Relaxed structures: AlGaO3

One point defect at a time was put into AlGaO3: O vacancy (4-fold site); O vacancy (1-fold site). The perfect cell has 30 atoms. Its lattice was held, and the atoms relaxed.

AlGaO3 (P-1), relaxed in PBE (Quantum ESPRESSO):
{"group": "P-1", "cell": {"a": 2.951, "b": 5.629, "c": 6.283, "alpha": 74.74, "beta": 90.0, "gamma": 74.8}, "sites": [["Al", "2i", 0.1364, 0.7274, 0.825], ["Ga", "2i", 0.357, 0.286, 0.6697], ["O", "2i", 0.156, 0.6881, 0.5386], ["O", "2i", 0.2029, 0.5943, 0.1336], ["O", "2i", 0.4649, 0.0698, 0.2036]]}

A neutral O vacancy (4-fold site) in AlGaO3 (P-1), 30-atom cell, relaxed in PBE (Quantum ESPRESSO):
29
Lattice="1.4527 -2.9513 -6.1131 5.4277 4.4269 -0.2329 5.4277 -4.4269 -0.2329" pbc="T T T"
O 8.827 -1.484 -5.569
O 8.933 -4.614 -5.544
Al 10.558 -2.998 -5.428
Al 5.085 -1.489 -5.361
O 3.469 -2.821 -5.316
O 6.129 -5.919 -5.157
Al 5.08 -4.456 -5.205
O 6.134 -2.944 -4.952
O 6.162 -0.066 -5.012
Ga 7.96 -2.923 -4.34
Ga 7.92 -0.003 -4.31
Ga 2.402 -1.496 -4.21
O 9.94 -2.965 -3.685
O 4.511 -4.397 -3.437
O 7.761 1.511 -3.156
O 7.788 -1.475 -3.096
O 2.385 -0.047 -2.942
Ga 4.785 -2.608 -2.716
Ga 9.79 -1.435 -2.363
Ga 4.41 -0.093 -2.231
O 6.197 -2.944 -1.517
O 6.092 2.971 -1.459
O 6.118 0.02 -1.425
Al 7.255 1.517 -1.362
Al 7.224 -1.424 -1.306
O 8.702 -0.177 -1.101
Al 1.806 -0.03 -1.123
O 3.489 1.395 -1.036
O 3.205 -1.396 -0.86
